Relaxed structures: Ba2RuVO6

A uniaxial stress strained Ba2RuVO6 along [110]. Positive strain is tensile. The atoms and the rest of the lattice relaxed, so that the only stress is the imposed one.

Ba2RuVO6 (P4/mmm), +1% uniaxial strain along [110], spin-polarized, relaxed in PBE (VASP):
{"group": "Cmmm", "cell": {"a": 5.701, "b": 5.769, "c": 7.867}, "sites": [["Ba", "4k", 0, 0, 0.2508], ["O", "4e", 0.25, 0.25, 0], ["O", "4f", 0.25, 0.25, 0.5], ["O", "4l", 0, 0.5, 0.2621], ["Ru", "2b", 0, 0.5, 0], ["V", "2c", 0, 0.5, 0.5]]}

Ba2RuVO6 (P4/mmm), +2% uniaxial strain along [110], spin-polarized, relaxed in PBE (VASP):
{"group": "Cmmm", "cell": {"a": 5.691, "b": 5.826, "c": 7.848}, "sites": [["Ba", "4k", 0, 0, 0.2508], ["O", "4e", 0.25, 0.25, 0], ["O", "4f", 0.25, 0.25, 0.5], ["O", "4l", 0, 0.5, 0.2621], ["Ru", "2b", 0, 0.5, 0], ["V", "2c", 0, 0.5, 0.5]]}

Ba2RuVO6 (P4/mmm), +2% uniaxial strain along [110], other dimensions held, spin-polarized, relaxed in PBE (VASP):
{"group": "Cmmm", "cell": {"a": 5.712, "b": 5.826, "c": 7.888}, "sites": [["Ba", "4k", 0, 0, 0.2507], ["O", "4e", 0.25, 0.25, 0], ["O", "4f", 0.25, 0.25, 0.5], ["O", "4l", 0, 0.5, 0.2624], ["Ru", "2b", 0, 0.5, 0], ["V", "2c", 0, 0.5, 0.5]]}
